Crystal record: VRuIrSi3 (Pmm2)

This crystal was built from VRuCoSi3 (Pmm2; itself made from CoSi2 by substitution) by replacing Co by Ir.

r2SCAN: meta-GGA DFT (our DFT code), gave the structure
HSE06: hybrid DFT (our DFT code), at the r2SCAN geometry
RPA@r2SCAN: random-phase approximation (VASP), at the r2SCAN geometry
MACE-MPA-0: machine-learned potential, relaxed for itself

Computing times, on virtual CPUs of a shared AMD EPYC server
Method | k-points | One run
r2SCAN (our DFT code) | 10×10×7 | 83 s on 1 CPU
r2SCAN (VASP) | 10×10×7 | not given
OFR2 (VASP) | 10×10×7 | not given
r2SCAN+rVV10 (our DFT code) | 10×10×7 | 43 s on 1 CPU
HSE03 (our DFT code) | 8×8×6 | 75 s on 4 CPUs
HSE06 (our DFT code) | 8×8×6 | 76 s on 4 CPUs
RPA@r2SCAN (VASP) | n/a | not given
MACE-MPA-0 | n/a | under 1 s on 1 CPU
PBEsol+DMFT (w2dynamics) | 10×10×6 | not given
One run is the wall time to compute the 6-atom cell from scratch, at fixed geometry with those k-points, plus any analysis of its bands, orbitals and charges, which differs between methods. The RPA's time for a cell covers about twenty starts of its program, on the primitive cell and several k-meshes, which count as one run. DMFT's k-points and times are for primitive cells, which can have fewer atoms, and one run covers its bands and all the iterations of its loop.

The RPA's numerical error is about 5 meV per atom in a crystal with a clear gap and 15 in one without, or at times three times that, so it doesn't resolve smaller differences. HSE06 tends to make a metal's bands too wide and its moments too large, so a GGA is often nearer to measurement. The density of states is a broadened average over interpolated bands, and can be 20% or more from the value at the Fermi level itself.

data_VRuIrSi3
_symmetry_space_group_name_H-M 'Pmm2'
_symmetry_Int_Tables_number 25
_cell_length_a 3.933
_cell_length_b 3.993
_cell_length_c 5.831
_cell_angle_alpha 90
_cell_angle_beta 90
_cell_angle_gamma 90
loop_
_atom_site_label
_atom_site_fract_x
_atom_site_fract_y
_atom_site_fract_z
Si1 0 0.5 0.249
Si2 0.5 0 0.256
Si3 0.5 0 0.7464
V1 0 0.5 0.7459
Ir1 0 0 0.9987
Ru1 0.5 0.5 0.5039

Formation energy (eV/atom): r2SCAN gives −0.466, RPA@r2SCAN gives −0.339, MACE-MPA-0 gives −0.405
Volume per atom (Å³): r2SCAN gives 15.26, MACE-MPA-0 gives 15.89
Bulk modulus (GPa): MACE-MPA-0 gives 177
Density of states at E_F (states/eV per atom): r2SCAN gives 0.58, HSE06 gives 0.46

It has no band gap in r2SCAN. It has none in HSE03 or HSE06 either. Dynamical mean-field theory (PBEsol+DMFT in w2dynamics; U = 4.7 eV and J = 0.62 eV on Ru d; U = 4.9 eV and J = 0.64 eV on V d) describes the paramagnet at 600 K. Such results depend on U and J. The paramagnet is a Fermi liquid. It has a mass enhancement of 1.2 and no large unscreened d moment.

At 0 K, MACE-MPA-0 finds no imaginary vibration in a supercell of 48 atoms.